Relaxed structures: Rh

One point defect at a time was put into pure Rh: Rh vacancy; Rh interstitial; N interstitial. The perfect cell has 27 atoms. Its lattice was held, and the atoms relaxed.

A neutral Rh vacancy in Rh (Fm-3m), 27-atom cell, relaxed in PBEsol (VASP):
{"group": "Fm-3m", "cell": {"a": 11.339}, "sites": [["Rh", "24e", 0, 0, 0.3319], ["Rh", "32f", 0.167, 0.167, 0.333], ["Rh", "48h", 0, 0.1649, 0.1649]]}

A neutral Rh interstitial in Rh (Fm-3m), 27-atom cell, relaxed in PBEsol (VASP):
{"group": "Fm-3m", "cell": {"a": 11.339}, "sites": [["Rh", "4a", 0, 0, 0], ["Rh", "4b", 0, 0, 0.5], ["Rh", "24e", 0, 0, 0.3012], ["Rh", "32f", 0.1651, 0.1651, 0.3349], ["Rh", "48h", 0, 0.1689, 0.1689]]}

A neutral N interstitial in Rh (Fm-3m), 27-atom cell, relaxed in PBEsol (VASP):
{"group": "Fm-3m", "cell": {"a": 11.339}, "sites": [["N", "4b", 0, 0, 0.5], ["Rh", "4a", 0, 0, 0], ["Rh", "24e", 0, 0, 0.3247], ["Rh", "32f", 0.1682, 0.1682, 0.3318], ["Rh", "48h", 0, 0.1669, 0.1669]]}
